Relaxed structures: V5B2C

The amount of Ti in V5B2C was varied, by putting it in place of one V atom (8-fold site) in cells of 32 and 16 atoms. In each cell the atoms and the lattice relaxed.

V5B2C (I4/mcm), relaxed in r2SCAN+D3(BJ):
{"group": "I4/mcm", "cell": {"a": 5.523, "c": 10.149}, "sites": [["B", "8h", 0.1148, 0.3852, 0], ["C", "4a", 0, 0, 0.25], ["V", "4c", 0, 0, 0], ["V", "16l", 0.1728, 0.3272, 0.354]]}

V5B2C (I4/mcm), relaxed in HSE06:
{"group": "I4/mcm", "cell": {"a": 5.523, "c": 10.115}, "sites": [["B", "8h", 0.1152, 0.3848, 0], ["C", "4a", 0, 0, 0.25], ["V", "4c", 0, 0, 0], ["V", "16l", 0.1731, 0.3269, 0.3538]]}

Ti substituting for V (8-fold site) in V5B2C (I4/mcm), 5% Ti, relaxed in r2SCAN:
32
Lattice="-2.7869 2.7778 -5.1208 2.7778 -2.7869 -5.1208 -5.5672 -5.5672 -0.0099" pbc="T T T"
V -3.756 -4.616 -8.762
V -1.82 -0.968 -8.757
C -2.771 -2.808 -7.665
C -0.011 -0.006 -7.682
V -3.755 -6.538 -6.633
V -1.822 -4.604 -6.617
V -4.613 -3.769 -6.618
V -0.967 -1.823 -6.62
V -3.735 -0.953 -6.572
V -1.822 0.96 -6.612
B -2.159 -6.219 -5.141
B -3.437 -4.942 -5.141
B -6.212 -3.429 -5.13
B -0.634 -3.417 -5.134
V -2.792 -2.777 -5.145
B -4.938 -2.155 -5.13
B 0.634 -2.148 -5.131
B -2.143 -0.637 -5.116
V -0.007 -0.005 -5.125
B -3.42 0.64 -5.116
V -3.766 -6.548 -3.648
Ti -1.822 -4.604 -3.597
V -4.611 -3.751 -3.641
V -0.963 -1.816 -3.636
V -3.751 -0.968 -3.636
V -1.824 0.958 -3.627
C -0.002 -0.007 -2.561
C -2.803 -2.766 -2.544
V -3.764 -4.609 -1.497
V -1.818 -0.962 -1.499
V -2.772 -2.788 -0.024
V 0 -0.002 -0.004

Ti substituting for V (8-fold site) in V5B2C (I4/mcm), 5% Ti, relaxed in PBEsol:
32
Lattice="-2.7698 2.7616 -5.0988 2.7616 -2.7698 -5.0988 -5.5335 -5.5335 -0.0089" pbc="T T T"
V -3.732 -4.587 -8.721
V -1.808 -0.962 -8.718
C -2.75 -2.793 -7.628
C -0.01 -0.005 -7.649
V -3.732 -6.498 -6.604
V -1.811 -4.576 -6.589
V -4.583 -3.746 -6.59
V -0.961 -1.81 -6.592
V -3.714 -0.949 -6.55
V -1.81 0.956 -6.586
B -2.145 -6.182 -5.118
B -3.416 -4.91 -5.118
B -6.174 -3.408 -5.107
B -0.63 -3.396 -5.112
V -2.774 -2.761 -5.122
B -4.906 -2.141 -5.108
B 0.631 -2.135 -5.108
B -2.13 -0.634 -5.096
V -0.007 -0.005 -5.103
B -3.4 0.636 -5.096
V -3.743 -6.508 -3.63
Ti -1.811 -4.577 -3.58
V -4.583 -3.728 -3.622
V -0.958 -1.804 -3.619
V -3.728 -0.962 -3.619
V -1.813 0.953 -3.611
C -0.001 -0.006 -2.55
C -2.789 -2.746 -2.529
V -3.742 -4.579 -1.491
V -1.806 -0.957 -1.493
V -2.757 -2.77 -0.023
V 0 -0.003 -0.004

Ti substituting for V (8-fold site) in V5B2C (I4/mcm), 5% Ti, relaxed in r2SCAN+D3(BJ):
32
Lattice="-2.7733 2.7643 -5.0899 2.7643 -2.7733 -5.0899 -5.5404 -5.5404 -0.0097" pbc="T T T"
V -3.737 -4.594 -8.706
V -1.812 -0.962 -8.702
C -2.757 -2.794 -7.62
C -0.011 -0.006 -7.636
V -3.737 -6.505 -6.595
V -1.814 -4.583 -6.579
V -4.591 -3.75 -6.58
V -0.962 -1.814 -6.581
V -1.814 0.955 -6.574
V -3.716 -0.948 -6.536
B -2.148 -6.189 -5.11
B -3.421 -4.917 -5.11
B -6.182 -3.413 -5.098
B -0.632 -3.401 -5.103
V -2.779 -2.764 -5.113
B -4.913 -2.144 -5.099
B 0.631 -2.137 -5.1
B -2.132 -0.635 -5.086
V -0.007 -0.005 -5.094
B -3.404 0.637 -5.086
V -3.747 -6.516 -3.624
Ti -1.814 -4.583 -3.573
V -4.59 -3.732 -3.616
V -0.958 -1.808 -3.612
V -3.732 -0.963 -3.612
V -1.816 0.953 -3.603
C -2.79 -2.752 -2.53
C -0.002 -0.007 -2.546
V -3.746 -4.587 -1.49
V -1.81 -0.957 -1.492
V -2.759 -2.774 -0.023
V 0 -0.002 -0.004

Ti substituting for V (8-fold site) in V5B2C (I4/mcm), 5% Ti, relaxed in HSE06:
32
Lattice="-2.774 2.7632 -5.0767 2.7632 -2.774 -5.0767 -5.5407 -5.5407 -0.0116" pbc="T T T"
V -3.741 -4.591 -8.684
V -1.812 -0.965 -8.68
C -2.762 -2.792 -7.601
C -0.014 -0.007 -7.616
V -3.74 -6.509 -6.586
V -1.811 -4.58 -6.565
V -4.593 -3.755 -6.566
V -0.967 -1.813 -6.567
V -1.812 0.957 -6.557
V -3.718 -0.949 -6.507
B -2.148 -6.193 -5.099
B -3.424 -4.917 -5.099
B -6.186 -3.417 -5.085
B -0.635 -3.404 -5.092
V -2.781 -2.762 -5.103
B -4.913 -2.144 -5.086
B 0.633 -2.136 -5.089
B -2.129 -0.638 -5.071
V -0.007 -0.005 -5.081
B -3.407 0.639 -5.071
V -3.751 -6.519 -3.614
Ti -1.812 -4.58 -3.566
V -4.586 -3.736 -3.608
V -0.959 -1.806 -3.603
V -3.737 -0.968 -3.601
V -1.816 0.953 -3.591
C -2.787 -2.756 -2.524
C -0.002 -0.008 -2.539
V -3.75 -4.587 -1.49
V -1.808 -0.961 -1.491
V -2.757 -2.776 -0.026
V 0 -0.002 -0.004

Ti substituting for V (8-fold site) in V5B2C (I4/mcm), 10% Ti, relaxed in r2SCAN:
16
Lattice="-5.5825 -0.0045 -0.0095 -0.0045 -5.5825 -0.0095 -2.7847 -2.7847 5.127" pbc="T T T"
V -3.757 -4.611 1.469
V -0.982 -3.771 1.474
Ti -4.614 -1.825 1.524
V -1.817 -0.964 1.479
C -5.605 -5.563 2.571
C -2.77 -2.812 2.581
V -6.563 -7.405 3.616
V -7.397 -4.608 3.624
V -4.611 -3.77 3.626
V -3.742 -6.531 3.659
B -4.944 -7.733 5.103
B -7.732 -6.224 5.106
V -5.569 -5.583 5.093
B -3.43 -4.938 5.116
B -6.209 -3.42 5.109
V -2.789 -2.776 5.103

Ti substituting for V (8-fold site) in V5B2C (I4/mcm), 10% Ti, relaxed in PBEsol:
16
Lattice="-5.5482 -0.0036 -0.0085 -0.0036 -5.5482 -0.0085 -2.768 -2.768 5.1051" pbc="T T T"
V -3.734 -4.582 1.466
V -0.976 -3.748 1.469
Ti -4.586 -1.814 1.519
V -1.806 -0.959 1.474
C -5.572 -5.525 2.565
C -2.749 -2.796 2.573
V -6.522 -7.357 3.602
V -3.721 -6.493 3.638
V -7.352 -4.579 3.608
V -4.581 -3.746 3.61
B -4.912 -7.685 5.083
B -7.684 -6.186 5.085
V -5.537 -5.547 5.073
B -3.41 -4.908 5.094
B -6.172 -3.399 5.088
V -2.772 -2.761 5.082

Ti substituting for V (8-fold site) in V5B2C (I4/mcm), 10% Ti, relaxed in r2SCAN+D3(BJ):
16
Lattice="-5.5554 -0.0042 -0.0093 -0.0042 -5.5554 -0.0093 -2.7712 -2.7712 5.0955" pbc="T T T"
V -3.738 -4.59 1.463
V -0.976 -3.752 1.467
Ti -4.593 -1.817 1.517
V -1.81 -0.958 1.472
C -5.577 -5.536 2.554
C -2.756 -2.797 2.563
V -6.53 -7.369 3.593
V -3.723 -6.499 3.633
V -7.362 -4.586 3.6
V -4.589 -3.75 3.602
B -4.919 -7.695 5.072
B -7.693 -6.194 5.075
V -5.542 -5.555 5.064
B -3.414 -4.914 5.085
B -6.18 -3.404 5.078
V -2.775 -2.762 5.073

Ti substituting for V (8-fold site) in V5B2C (I4/mcm), 10% Ti, relaxed in HSE06:
16
Lattice="-5.5572 -0.0058 -0.0114 -0.0058 -5.5572 -0.0114 -2.771 -2.771 5.0794" pbc="T T T"
V -3.741 -4.586 1.455
V -0.981 -3.756 1.465
Ti -4.593 -1.817 1.511
V -1.805 -0.96 1.466
C -5.578 -5.542 2.542
C -2.76 -2.796 2.553
V -6.539 -7.371 3.575
V -3.725 -6.5 3.627
V -7.36 -4.585 3.586
V -4.59 -3.758 3.586
V -5.541 -5.558 5.043
B -4.92 -7.696 5.053
B -7.694 -6.198 5.057
B -3.417 -4.912 5.069
B -6.184 -3.408 5.06
V -2.776 -2.759 5.054
